Relaxed structures: BaCuCoAs2

Films of BaCuCoAs2 with (100) faces were cut to different thicknesses. Each has the bulk's composition, and bare surfaces. The in-plane lattice was held at the bulk's, and all atoms relaxed.

The (100) surface of BaCuCoAs2 (I-4m2), 4.1 Å film, spin-polarized, relaxed in PBE (GPAW):
10
Lattice="4.1287 0 0 0 12.1883 0 0 0 15.0643" pbc="T T F"
As 2.064 9.895 5.485
Cu 0 8.962 6.094
As 2.064 2.632 6.578
Ba 0 12.033 7.133
Co 0 3.044 7.421
Co 2.064 9.138 7.644
Ba 2.064 5.938 7.931
As 0 8.726 8.486
Cu 2.064 2.868 8.97
As 0 3.801 9.579

The (100) surface of BaCuCoAs2 (I-4m2), 8.3 Å film, spin-polarized, relaxed in PBE (GPAW):
20
Lattice="4.1287 0 0 0 12.1883 0 0 0 19.193" pbc="T T F"
As 2.064 2.666 6.194
As 2.064 9.905 6.434
Ba 2.064 6.021 6.616
Co 0 3.289 6.942
Cu 0 8.959 6.933
Ba 0 0.064 7.821
Cu 2.064 3.105 8.626
Co 2.064 8.857 8.615
As 0 7.536 8.816
As 0 4.445 8.897
As 2.064 10.539 10.296
As 2.064 1.442 10.377
Co 0 2.763 10.578
Cu 0 9.199 10.567
Ba 2.064 6.158 11.372
Cu 2.064 2.865 12.26
Co 2.064 9.383 12.251
Ba 0 12.116 12.577
As 0 3.811 12.758
As 0 8.76 12.999
